Trigonal LuZr2B6 from first principles

This crystal was derived from LuB2 (P6/mmm) by replacing 66.7% of the Lu by Zr in an ordered pattern.

VASP relaxed the cell in PBEsol, with PBE PAW potentials (B, Zr_sv, Lu), a 520 eV cutoff, Gaussian smearing of 0.1 eV. A copy was also relaxed with the machine-learned potential PET-OMAD-S.

Computing times, on virtual CPUs of a shared server
Method | k-points | One run
PBEsol (VASP) | 7×7×7 | 2 min on 1 CPU
PET-OMAD-S | n/a | under 1 s on 1 CPU
One run is the wall time to compute the 9-atom cell from scratch, at fixed geometry with those k-points, plus any analysis of its bands, orbitals and charges, which differs between methods.

The thermal expansion is from quasi-harmonic theory to first order, for the perfect crystal. Against 85 measured crystals, PBEsol's mean coefficient was typically 8% off in insulators and 12% in metals, mostly too low, and one time in ten a quarter off or more. The phonons were computed in supercells, with k-meshes of their own and a smearing of 0.3 eV. The learned potential's expansion is only a rough guide: typically 10% off PBEsol's, and at times a third or more. A metal's electrons add a small part, which the learned potential leaves out. The heat capacity is that of harmonic phonons and any free electrons at the static lattice, with the work of expansion. Against 97 measured crystals, PBEsol's heat capacity was typically 1.5% off, and one time in ten 5% or more.

{"space_group": "R-3m (No. 166, hexagonal axes)", "abc_angstrom": [5.497, 5.497, 10.644], "angles": [90, 90, 120], "sites": [["B", "18g", 0, 0.3323, 0.5], ["Lu", "3a", 0, 0, 0], ["Zr", "6c", 0, 0, 0.3337]]}

Method | Formation energy (eV/atom) | Volume per atom (Å³) | Mean linear thermal expansion coefficient at 300 K (10⁻⁶/K) | Heat capacity at constant pressure at 300 K (J/(K·mol of atoms))
PBEsol | −0.978 | 10.32 | 5.03 | 16.6
PET-OMAD-S | −0.932 | 10.23 | 10.58 | 17.4

It has no band gap in PBEsol, and the states at the Fermi level are mainly Zr d and B p.

At 0 K, PBEsol finds no imaginary vibration at the zone centre. Its PBEsol energy of mixing from LuB2 and ZrB2 in the P6/mmm structure is −9 meV/atom.